Relaxed structures: Rh2Ni3Al10

Biaxial strain was applied to Rh2Ni3Al10 in the (001) plane. Positive strain is tensile. The atoms and the rest of the lattice relaxed, so that the only stress is the imposed one.

Rh2Ni3Al10 (P4/mmm), relaxed in PBE (VASP):
{"group": "P4/mmm", "cell": {"a": 4.209, "c": 13.571}, "sites": [["Al", "2f", 0, 0.5, 0], ["Al", "4i", 0, 0.5, 0.2062], ["Al", "4i", 0, 0.5, 0.4022], ["Ni", "1b", 0, 0, 0.5], ["Ni", "2g", 0, 0, 0.3068], ["Rh", "2g", 0, 0, 0.1056]]}

Rh2Ni3Al10 (P4/mmm), +1.5% biaxial strain in the (001) plane, relaxed in PBEsol (our DFT code):
{"group": "P4/mmm", "cell": {"a": 4.232, "c": 13.355}, "sites": [["Al", "2f", 0, 0.5, 0], ["Al", "4i", 0, 0.5, 0.2056], ["Al", "4i", 0, 0.5, 0.4021], ["Ni", "1b", 0, 0, 0.5], ["Ni", "2g", 0, 0, 0.3071], ["Rh", "2g", 0, 0, 0.1058]]}

Rh2Ni3Al10 (P4/mmm), +1.5% biaxial strain in the (001) plane, relaxed in PBE (VASP):
{"group": "P4/mmm", "cell": {"a": 4.272, "c": 13.473}, "sites": [["Al", "2f", 0, 0.5, 0], ["Al", "4i", 0, 0.5, 0.2055], ["Al", "4i", 0, 0.5, 0.402], ["Ni", "1b", 0, 0, 0.5], ["Ni", "2g", 0, 0, 0.3071], ["Rh", "2g", 0, 0, 0.1058]]}

Rh2Ni3Al10 (P4/mmm), +3% biaxial strain in the (001) plane, relaxed in PBEsol (our DFT code):
{"group": "P4/mmm", "cell": {"a": 4.295, "c": 13.276}, "sites": [["Al", "2f", 0, 0.5, 0], ["Al", "4i", 0, 0.5, 0.205], ["Al", "4i", 0, 0.5, 0.4019], ["Ni", "1b", 0, 0, 0.5], ["Ni", "2g", 0, 0, 0.3073], ["Rh", "2g", 0, 0, 0.1059]]}

Rh2Ni3Al10 (P4/mmm), +3% biaxial strain in the (001) plane, relaxed in PBE (VASP):
{"group": "P4/mmm", "cell": {"a": 4.335, "c": 13.391}, "sites": [["Al", "2f", 0, 0.5, 0], ["Al", "4i", 0, 0.5, 0.2049], ["Al", "4i", 0, 0.5, 0.4019], ["Ni", "1b", 0, 0, 0.5], ["Ni", "2g", 0, 0, 0.3073], ["Rh", "2g", 0, 0, 0.1059]]}

Rh2Ni3Al10 (P4/mmm), +4.5% biaxial strain in the (001) plane, relaxed in PBEsol (our DFT code):
{"group": "P4/mmm", "cell": {"a": 4.357, "c": 13.209}, "sites": [["Al", "2f", 0, 0.5, 0], ["Al", "4i", 0, 0.5, 0.2044], ["Al", "4i", 0, 0.5, 0.4018], ["Ni", "1b", 0, 0, 0.5], ["Ni", "2g", 0, 0, 0.3075], ["Rh", "2g", 0, 0, 0.1059]]}

Rh2Ni3Al10 (P4/mmm), +4.5% biaxial strain in the (001) plane, relaxed in PBE (VASP):
{"group": "P4/mmm", "cell": {"a": 4.398, "c": 13.324}, "sites": [["Al", "2f", 0, 0.5, 0], ["Al", "4i", 0, 0.5, 0.2044], ["Al", "4i", 0, 0.5, 0.4018], ["Ni", "1b", 0, 0, 0.5], ["Ni", "2g", 0, 0, 0.3075], ["Rh", "2g", 0, 0, 0.1059]]}

Rh2Ni3Al10 (P4/mmm), +4.5% biaxial strain in the (001) plane, other dimensions held, relaxed in PBEsol (our DFT code):
{"group": "P4/mmm", "cell": {"a": 4.357, "c": 13.455}, "sites": [["Al", "2f", 0, 0.5, 0], ["Al", "4i", 0, 0.5, 0.2044], ["Al", "4i", 0, 0.5, 0.4017], ["Ni", "1b", 0, 0, 0.5], ["Ni", "2g", 0, 0, 0.3072], ["Rh", "2g", 0, 0, 0.1058]]}

Rh2Ni3Al10 (P4/mmm), +4.5% biaxial strain in the (001) plane, other dimensions held, relaxed in PBE (VASP):
{"group": "P4/mmm", "cell": {"a": 4.398, "c": 13.569}, "sites": [["Al", "2f", 0, 0.5, 0], ["Al", "4i", 0, 0.5, 0.2043], ["Al", "4i", 0, 0.5, 0.4017], ["Ni", "1b", 0, 0, 0.5], ["Ni", "2g", 0, 0, 0.3072], ["Rh", "2g", 0, 0, 0.1058]]}
